Relaxed structures: ScPd2In2

In ScPd2In2, every In atom was replaced by Mg, Zn or Ga. Each began in the structure of ScPd2In2, and the atoms and the lattice relaxed within its symmetry.

ScPd2In2 (P-3m1), relaxed in LDA (GPAW):
{"group": "P-3m1", "cell": {"a": 4.494, "c": 5.389}, "sites": [["In", "2d", "1/3", "2/3", 0.6446], ["Pd", "2d", "1/3", "2/3", 0.1478], ["Sc", "1a", 0, 0, 0]]}

ScPd2In2 (P-3m1), relaxed in SCAN+rVV10 (VASP):
{"group": "P-3m1", "cell": {"a": 4.557, "c": 5.426}, "sites": [["In", "2d", "1/3", "2/3", 0.6447], ["Pd", "2d", "1/3", "2/3", 0.1485], ["Sc", "1a", 0, 0, 0]]}

ScPd2In2 (P-3m1), relaxed in revTPSS (VASP):
{"group": "P-3m1", "cell": {"a": 4.552, "c": 5.464}, "sites": [["In", "2d", "1/3", "2/3", 0.6436], ["Pd", "2d", "1/3", "2/3", 0.1458], ["Sc", "1a", 0, 0, 0]]}

ScPd2In2 (P-3m1), relaxed in HSE06 (our DFT code):
{"group": "P-3m1", "cell": {"a": 4.604, "c": 5.444}, "sites": [["In", "2d", "1/3", "2/3", 0.6435], ["Pd", "2d", "1/3", "2/3", 0.1448], ["Sc", "1a", 0, 0, 0]]}

ScPd2Mg2 (P-3m1), relaxed in LDA (GPAW):
{"group": "P-3m1", "cell": {"a": 4.437, "c": 5.418}, "sites": [["Mg", "2d", "1/3", "2/3", 0.6415], ["Pd", "2d", "1/3", "2/3", 0.1441], ["Sc", "1a", 0, 0, 0]]}

ScPd2Mg2 (P-3m1), relaxed in SCAN+rVV10 (VASP):
{"group": "P-3m1", "cell": {"a": 4.503, "c": 5.408}, "sites": [["Mg", "2d", "1/3", "2/3", 0.6428], ["Pd", "2d", "1/3", "2/3", 0.1462], ["Sc", "1a", 0, 0, 0]]}

ScPd2Mg2 (P-3m1), relaxed in revTPSS (VASP):
{"group": "P-3m1", "cell": {"a": 4.517, "c": 5.478}, "sites": [["Mg", "2d", "1/3", "2/3", 0.6406], ["Pd", "2d", "1/3", "2/3", 0.1409], ["Sc", "1a", 0, 0, 0]]}

ScPd2Zn2 (P-3m1), unstable to distortion according to a learned potential, relaxed in PBEsol (our DFT code):
{"group": "P-3m1", "cell": {"a": 4.411, "c": 5.064}, "sites": [["Pd", "2d", "1/3", "2/3", 0.1598], ["Sc", "1a", 0, 0, 0], ["Zn", "2d", "1/3", "2/3", 0.6496]]}

ScPd2Zn2 (P-3m1), unstable to distortion according to a learned potential, relaxed in LDA (GPAW):
{"group": "P-3m1", "cell": {"a": 4.36, "c": 5.001}, "sites": [["Pd", "2d", "1/3", "2/3", 0.1625], ["Sc", "1a", 0, 0, 0], ["Zn", "2d", "1/3", "2/3", 0.6513]]}

ScPd2Zn2 (P-3m1), unstable to distortion according to a learned potential, relaxed in revTPSS (VASP):
{"group": "P-3m1", "cell": {"a": 4.403, "c": 5.036}, "sites": [["Pd", "2d", "1/3", "2/3", 0.1605], ["Sc", "1a", 0, 0, 0], ["Zn", "2d", "1/3", "2/3", 0.6502]]}

ScPd2Zn2 (P-3m1), unstable to distortion according to a learned potential, relaxed in HSE06 (our DFT code):
{"group": "P-3m1", "cell": {"a": 4.472, "c": 5.121}, "sites": [["Pd", "2d", "1/3", "2/3", 0.1563], ["Sc", "1a", 0, 0, 0], ["Zn", "2d", "1/3", "2/3", 0.6477]]}

ScPd2Ga2 (P-3m1), relaxed in PBEsol (our DFT code):
{"group": "P-3m1", "cell": {"a": 4.445, "c": 5.043}, "sites": [["Ga", "2d", "1/3", "2/3", 0.6476], ["Pd", "2d", "1/3", "2/3", 0.1587], ["Sc", "1a", 0, 0, 0]]}

ScPd2Ga2 (P-3m1), relaxed in LDA (GPAW):
{"group": "P-3m1", "cell": {"a": 4.397, "c": 5.001}, "sites": [["Ga", "2d", "1/3", "2/3", 0.6482], ["Pd", "2d", "1/3", "2/3", 0.1601], ["Sc", "1a", 0, 0, 0]]}

ScPd2Ga2 (P-3m1), relaxed in SCAN+rVV10 (VASP):
{"group": "P-3m1", "cell": {"a": 4.444, "c": 5.019}, "sites": [["Ga", "2d", "1/3", "2/3", 0.6481], ["Pd", "2d", "1/3", "2/3", 0.1609], ["Sc", "1a", 0, 0, 0]]}

ScPd2Ga2 (P-3m1), relaxed in revTPSS (VASP):
{"group": "P-3m1", "cell": {"a": 4.455, "c": 5.043}, "sites": [["Ga", "2d", "1/3", "2/3", 0.6472], ["Pd", "2d", "1/3", "2/3", 0.1582], ["Sc", "1a", 0, 0, 0]]}

ScPd2Ga2 (P-3m1), relaxed in HSE06 (our DFT code):
{"group": "P-3m1", "cell": {"a": 4.488, "c": 5.06}, "sites": [["Ga", "2d", "1/3", "2/3", 0.6448], ["Pd", "2d", "1/3", "2/3", 0.1552], ["Sc", "1a", 0, 0, 0]]}

ScPd2Mg2 (P-3m1), held on the lattice of ScPd2In2, relaxed in r2SCAN (our DFT code):
{"group": "P-3m1", "cell": {"a": 4.579, "c": 5.481}, "sites": [["Mg", "2d", "1/3", "2/3", 0.6417], ["Pd", "2d", "1/3", "2/3", 0.1424], ["Sc", "1a", 0, 0, 0]]}

ScPd2Mg2 (P-3m1), held on the lattice of ScPd2In2, relaxed in PBEsol (our DFT code):
{"group": "P-3m1", "cell": {"a": 4.543, "c": 5.452}, "sites": [["Mg", "2d", "1/3", "2/3", 0.6415], ["Pd", "2d", "1/3", "2/3", 0.1404], ["Sc", "1a", 0, 0, 0]]}

ScPd2Mg2 (P-3m1), held on the lattice of ScPd2In2, relaxed in LDA (GPAW):
{"group": "P-3m1", "cell": {"a": 4.494, "c": 5.389}, "sites": [["Mg", "2d", "1/3", "2/3", 0.6417], ["Pd", "2d", "1/3", "2/3", 0.1417], ["Sc", "1a", 0, 0, 0]]}

ScPd2Mg2 (P-3m1), held on the lattice of ScPd2In2, relaxed in SCAN+rVV10 (VASP):
{"group": "P-3m1", "cell": {"a": 4.557, "c": 5.425}, "sites": [["Mg", "2d", "1/3", "2/3", 0.6433], ["Pd", "2d", "1/3", "2/3", 0.1442], ["Sc", "1a", 0, 0, 0]]}

ScPd2Mg2 (P-3m1), held on the lattice of ScPd2In2, relaxed in revTPSS (VASP):
{"group": "P-3m1", "cell": {"a": 4.552, "c": 5.465}, "sites": [["Mg", "2d", "1/3", "2/3", 0.6407], ["Pd", "2d", "1/3", "2/3", 0.1395], ["Sc", "1a", 0, 0, 0]]}

ScPd2Mg2 (P-3m1), held on the lattice of ScPd2In2, relaxed in HSE06 (our DFT code):
{"group": "P-3m1", "cell": {"a": 4.604, "c": 5.443}, "sites": [["Mg", "2d", "1/3", "2/3", 0.6404], ["Pd", "2d", "1/3", "2/3", 0.1391], ["Sc", "1a", 0, 0, 0]]}
